Cubic Mg2Bi from first principles

Mg2Bi was built from Mg2Pb (Fm-3m) by replacing Pb by Bi.

PBE: plane-wave DFT (VASP), gave the structure
MACE-MPA-0: machine-learned potential, relaxed for itself

Computing times, on virtual CPUs of a shared server
Method | k-points | One run
PBE (VASP) | 10×10×10 | 20 s on 1 CPU
r2SCAN (VASP) | 10×10×10 | 58 s on 1 CPU
MACE-MPA-0 | n/a | under 1 s on 1 CPU
One run is the wall time to compute the 3-atom cell from scratch, at fixed geometry with those k-points, plus any analysis of its bands, orbitals and charges, which differs between methods.

A machine-learned potential finds that this structure, once disturbed, distorts and gains at least 9 meV per atom. PBE: This metal's shear constants change too much with the k-mesh or smearing to give. The plasma energy is the unscreened one, from the bands' slopes on the Fermi surface, which was sampled on a fine grid of its own, and not on the k-mesh. It is not the plasmon's energy, which is shifted by transitions between bands. Among metals that have been measured, Drude fits to optical data mostly come within 10% of such values for simple and noble metals. They are up to about 40% lower for transition metals and their compounds, and lower still for strongly correlated ones. Spin-orbit coupling can matter with Bi: in tests on metals with 5d elements, it lowered the plasma energy by 5% typically and 17% at most. The product ρλ of resistivity and mean free path follows from the Fermi surface alone, which was sampled on a fine grid of its own, and not on the k-mesh. It assumes one mean free path λ for all electrons, and gives neither ρ nor λ by itself. The smaller it is, the less resistivity a thin film's or wire's surfaces add. As a guide to real films it is rough: among metals that have been measured, fits to resistivity against thickness match it for some, and are larger for most, at times tenfold. Spin-orbit coupling can matter with Bi: in tests on W and Pt, it raised ρλ by 10 to 25%.

data_Mg2Bi
_symmetry_space_group_name_H-M 'Fm-3m'
_symmetry_Int_Tables_number 225
_cell_length_a 7.135
_cell_length_b 7.135
_cell_length_c 7.135
_cell_angle_alpha 90
_cell_angle_beta 90
_cell_angle_gamma 90
loop_
_atom_site_label
_atom_site_fract_x
_atom_site_fract_y
_atom_site_fract_z
Mg1 0.25 0.25 0.25
Bi1 0 0 0

Property | PBE | MACE-MPA-0
Formation energy (eV/atom) | −0.053 | −0.050
Volume per atom (Å³) | 30.27 | 30.40
Drude plasma energy (mean over directions), in eV | 5.67 | n/a
Resistivity times mean free path, ρλ (mean over directions), in 10⁻¹⁶ Ω m² | 11.1 | n/a

It has no band gap in PBE.

At 0 K, PBE finds it unstable against strain, though PW91 in the program GPAW finds no imaginary vibration at the zone centre.